Relaxed structures: In7As5Sb2

One point defect at a time was put into In7As5Sb2: In vacancy (site 4 of 7); Sb vacancy (site 1 of 2); F interstitial. The perfect cell has 42 atoms. Its lattice was held, and the atoms relaxed.

In7As5Sb2 (Cm), relaxed in r2SCAN:
{"group": "Cm", "cell": {"a": 7.642, "b": 4.412, "c": 25.358, "beta": 95.77}, "sites": [["As", "2a", 0.0017, 0, 0.005], ["As", "2a", 0.1397, 0, 0.4191], ["As", "2a", 0.2144, 0.5, 0.1431], ["As", "2a", 0.289, 0, 0.867], ["As", "2a", 0.427, 0, 0.2811], ["In", "2a", 0.0359, 0.5, 0.6078], ["In", "2a", 0.1046, 0, 0.3139], ["In", "2a", 0.1794, 0.5, 0.0381], ["In", "2a", 0.2543, 0, 0.7627], ["In", "2a", 0.3173, 0.5, 0.452], ["In", "2a", 0.392, 0, 0.176], ["In", "2a", 0.4668, 0.5, 0.9002], ["Sb", "2a", 0.073, 0.5, 0.7193], ["Sb", "2a", 0.3548, 0.5, 0.5646]]}

In7As5Sb2 (Cm), relaxed in PBEsol:
{"group": "Cm", "cell": {"a": 7.609, "b": 4.393, "c": 25.246, "beta": 95.77}, "sites": [["As", "2a", 0.073, 0.5, 0.7189], ["As", "2a", 0.211, 0.5, 0.133], ["As", "2a", 0.2856, 0, 0.8569], ["As", "2a", 0.3603, 0.5, 0.5808], ["As", "2a", 0.4983, 0.5, 0.995], ["In", "2a", 0.0332, 0, 0.0999], ["In", "2a", 0.108, 0.5, 0.824], ["In", "2a", 0.1826, 0, 0.5479], ["In", "2a", 0.2458, 0.5, 0.2373], ["In", "2a", 0.3206, 0, 0.9619], ["In", "2a", 0.3953, 0.5, 0.686], ["In", "2a", 0.4641, 0, 0.3922], ["Sb", "2a", 0.1452, 0, 0.4354], ["Sb", "2a", 0.427, 0, 0.2809]]}

A neutral In vacancy (site 4 of 7) in In7As5Sb2 (Cm), 42-atom cell, relaxed in r2SCAN:
41
Lattice="0 -7.6419 0 -6.6181 -3.8209 0 2.206 -1.2736 -25.2292" pbc="T T T"
In -2.205 -8.917 -22.75
In 0.002 -5.095 -22.75
In -4.406 -5.098 -22.735
As -4.409 -7.652 -21.897
As -0.003 -7.64 -21.908
As -2.195 -3.818 -21.897
In 0.025 -7.656 -19.264
In -4.407 -7.614 -19.249
In -2.228 -3.84 -19.249
Sb -4.414 -10.189 -18.087
Sb -2.195 -6.374 -18.079
Sb -0.001 -2.546 -18.087
In -4.459 -10.814 -15.208
In -2.715 -6.074 -15.191
In 0.518 -2.194 -15.208
Sb -2.234 -8.943 -14.515
Sb 0.01 -5.057 -14.515
Sb -4.408 -5.097 -11.794
In -2.208 -8.921 -11.692
In 0.004 -5.091 -11.692
As 0.044 -7.667 -10.696
As -4.409 -7.591 -10.687
As -2.248 -3.849 -10.687
In 0.024 -7.655 -8.021
In -4.412 -7.611 -8.015
In -2.233 -3.836 -8.015
As -4.414 -10.17 -7.188
As -2.19 -6.378 -7.185
As -0.017 -2.555 -7.188
In -4.412 -10.185 -4.519
In -2.202 -6.371 -4.518
In -0.004 -2.549 -4.519
As -2.205 -8.916 -3.678
As -4.412 -5.095 -3.691
As 0.001 -5.095 -3.678
In -2.203 -8.916 -1.016
In -4.412 -5.095 -1.024
In 0.002 -5.097 -1.016
As -4.41 -7.642 -0.181
As 0.004 -7.644 -0.171
As -2.205 -3.822 -0.181

A neutral In vacancy (site 4 of 7) in In7As5Sb2 (Cm), 42-atom cell, relaxed in PBEsol:
41
Lattice="0 -7.6088 0 -6.5894 -3.8044 0 2.1965 -1.2681 -25.1187" pbc="T T T"
In -2.196 -8.876 -22.632
In -4.391 -5.074 -22.617
In -0.001 -5.073 -22.632
As -4.393 -7.618 -21.78
As -0.005 -7.606 -21.781
As -2.189 -3.8 -21.78
In -4.392 -7.57 -19.136
In 0.036 -7.63 -19.137
In -2.229 -3.825 -19.136
Sb -4.392 -10.133 -17.956
Sb -2.183 -6.349 -17.956
Sb -0.01 -2.544 -17.956
In -4.394 -10.784 -15.087
In -2.748 -6.023 -15.088
In 0.553 -2.216 -15.087
Sb -2.197 -8.878 -14.485
Sb 0 -5.072 -14.485
Sb -4.395 -5.071 -11.817
In -2.198 -8.875 -11.671
In -0.002 -5.072 -11.671
As -4.394 -7.557 -10.683
As 0.043 -7.633 -10.682
As -2.242 -3.829 -10.683
In -4.394 -7.574 -8.016
In 0.028 -7.625 -8.014
In -2.227 -3.821 -8.016
As -4.393 -10.122 -7.177
As -2.178 -6.351 -7.177
As -0.02 -2.548 -7.177
In -4.393 -10.139 -4.515
In -2.193 -6.343 -4.515
In -0.005 -2.539 -4.515
As -2.195 -8.877 -3.668
As -4.394 -5.072 -3.683
As 0 -5.074 -3.668
In -2.195 -8.876 -1.009
In -4.394 -5.072 -1.019
In 0 -5.074 -1.009
As -4.392 -7.608 -0.171
As 0.002 -7.61 -0.161
As -2.197 -3.806 -0.171

A neutral Sb vacancy (site 1 of 2) in In7As5Sb2 (Cm), 42-atom cell, relaxed in r2SCAN:
41
Lattice="0 -7.6419 0 -6.6181 -3.8209 0 2.206 -1.2736 -25.2292" pbc="T T T"
In -2.205 -8.918 -22.687
In -4.407 -5.098 -22.669
In 0.003 -5.095 -22.687
As -4.409 -7.653 -21.829
As -0.004 -7.639 -21.839
As -2.195 -3.818 -21.829
In 0.024 -7.656 -19.192
In -4.407 -7.614 -19.176
In -2.228 -3.839 -19.176
Sb -4.414 -10.193 -18.009
Sb -2.199 -6.372 -18.001
Sb 0.002 -2.543 -18.009
In -4.457 -10.8 -15.128
In -2.708 -6.079 -15.112
In 0.506 -2.203 -15.128
Sb -2.234 -8.94 -14.473
Sb 0.008 -5.058 -14.473
In -2.208 -8.92 -11.657
In 0.003 -5.091 -11.657
In -4.409 -5.096 -11.106
As -4.409 -7.69 -10.669
As -0.041 -7.618 -10.679
As -2.163 -3.799 -10.669
In -4.412 -7.654 -7.987
In -0.011 -7.636 -7.993
In -2.196 -3.815 -7.987
As -4.412 -10.197 -7.144
As -2.211 -6.365 -7.143
As 0.006 -2.543 -7.144
In -4.412 -10.189 -4.472
In -2.204 -6.37 -4.472
In 0 -2.548 -4.472
As -2.205 -8.916 -3.63
As -4.411 -5.095 -3.633
As 0.001 -5.096 -3.63
In -2.203 -8.915 -0.963
In -4.412 -5.095 -0.964
In 0.001 -5.097 -0.963
As -4.411 -7.643 -0.122
As 0.002 -7.643 -0.11
As -2.204 -3.822 -0.122

A neutral Sb vacancy (site 1 of 2) in In7As5Sb2 (Cm), 42-atom cell, relaxed in PBEsol:
41
Lattice="0 -7.6088 0 -6.5894 -3.8044 0 2.1965 -1.2681 -25.1187" pbc="T T T"
In -2.195 -8.878 -22.575
In -4.389 -5.075 -22.557
In 0.002 -5.074 -22.575
As -4.391 -7.62 -21.717
As -0.005 -7.606 -21.722
As -2.185 -3.801 -21.717
In -4.392 -7.567 -19.073
In 0.035 -7.629 -19.08
In -2.233 -3.826 -19.073
Sb -4.396 -10.136 -17.887
Sb -2.186 -6.347 -17.884
Sb -0.009 -2.538 -17.887
In -4.411 -10.77 -15.024
In -2.725 -6.035 -15.017
In 0.532 -2.208 -15.024
Sb -2.207 -8.889 -14.436
Sb 0.005 -5.058 -14.436
In -2.198 -8.879 -11.627
In 0.001 -5.071 -11.627
In -4.392 -5.073 -11.133
As -4.392 -7.657 -10.65
As -0.042 -7.584 -10.653
As -2.154 -3.781 -10.65
In -4.394 -7.612 -7.976
In -0.005 -7.606 -7.979
In -2.194 -3.802 -7.976
As -4.394 -10.148 -7.128
As -2.2 -6.339 -7.128
As 0.002 -2.534 -7.128
In -4.393 -10.143 -4.465
In -2.195 -6.342 -4.465
In -0.001 -2.537 -4.465
As -2.195 -8.876 -3.618
As -4.392 -5.073 -3.623
As 0 -5.074 -3.618
In -2.194 -8.877 -0.957
In -4.394 -5.072 -0.961
In 0.001 -5.075 -0.957
As -4.392 -7.609 -0.114
As 0.002 -7.61 -0.101
As -2.195 -3.805 -0.114

A neutral F interstitial in In7As5Sb2 (Cm), 42-atom cell, relaxed in r2SCAN:
43
Lattice="0 -7.6419 0 -6.6181 -3.8209 0 2.206 -1.2736 -25.2292" pbc="T T T"
In -2.208 -8.916 -22.744
In -4.413 -5.094 -22.744
In 0 -5.092 -22.744
As -4.411 -7.639 -21.905
As -0.004 -7.639 -21.908
As -2.208 -3.823 -21.905
In -4.384 -7.627 -19.281
In -0.026 -7.627 -19.284
In -2.205 -3.853 -19.281
Sb -4.413 -10.189 -18.191
Sb -0.001 -2.546 -18.191
Sb -2.206 -6.368 -18.094
In -4.412 -10.19 -15.373
In 0 -2.547 -15.373
In -2.205 -6.369 -15.22
Sb -2.207 -8.962 -14.235
Sb -4.453 -5.071 -14.235
Sb 0.039 -5.07 -14.235
F -2.206 -6.368 -12.176
In -2.206 -8.634 -11.375
In -4.166 -5.237 -11.375
In -0.244 -5.236 -11.375
As -4.564 -7.73 -10.556
As 0.152 -7.73 -10.556
As -2.206 -3.645 -10.556
In -4.428 -7.652 -7.933
In 0.018 -7.652 -7.933
In -2.205 -3.802 -7.933
As -4.412 -10.19 -7.068
As -2.205 -6.369 -7.125
As 0.001 -2.547 -7.068
In -2.206 -6.368 -4.482
In -4.412 -10.19 -4.441
In 0.001 -2.547 -4.441
As -2.206 -8.909 -3.62
As -4.406 -5.098 -3.617
As -0.005 -5.098 -3.62
In -2.206 -8.911 -0.986
In -4.408 -5.097 -0.983
In -0.004 -5.097 -0.986
As -4.415 -7.645 -0.149
As 0.002 -7.643 -0.149
As -2.205 -3.817 -0.149

A neutral F interstitial in In7As5Sb2 (Cm), 42-atom cell, relaxed in PBEsol:
43
Lattice="0 -7.6088 0 -6.5894 -3.8044 0 2.1965 -1.2681 -25.1187" pbc="T T T"
In -2.199 -8.878 -22.638
In -4.394 -5.072 -22.638
In 0 -5.07 -22.638
As -4.392 -7.606 -21.807
As -0.005 -7.606 -21.81
As -2.198 -3.807 -21.807
In -4.357 -7.59 -19.192
In -0.032 -7.59 -19.195
In -2.195 -3.845 -19.192
Sb -4.394 -10.145 -18.117
Sb -0.001 -2.535 -18.117
Sb -2.196 -6.341 -17.992
In -4.392 -10.146 -15.315
In 0.001 -2.537 -15.315
In -2.195 -6.342 -15.131
Sb -2.198 -8.932 -14.169
Sb -4.441 -5.045 -14.17
Sb 0.047 -5.044 -14.169
F -2.197 -6.341 -12.159
In -2.197 -8.607 -11.323
In -4.158 -5.208 -11.324
In -0.234 -5.208 -11.323
As -4.545 -7.696 -10.518
As 0.151 -7.696 -10.518
As -2.197 -3.629 -10.518
In -4.407 -7.617 -7.899
In 0.015 -7.618 -7.899
In -2.196 -3.788 -7.899
As -2.196 -6.341 -7.097
As -4.393 -10.145 -7.042
As 0 -2.536 -7.042
In -2.196 -6.341 -4.461
In -4.392 -10.146 -4.42
In 0.001 -2.536 -4.42
As -2.196 -8.871 -3.607
As -4.387 -5.076 -3.603
As -0.005 -5.076 -3.607
In -2.196 -8.873 -0.979
In -4.388 -5.075 -0.974
In -0.003 -5.075 -0.979
As -4.395 -7.612 -0.148
As 0.002 -7.61 -0.148
As -2.195 -3.801 -0.148
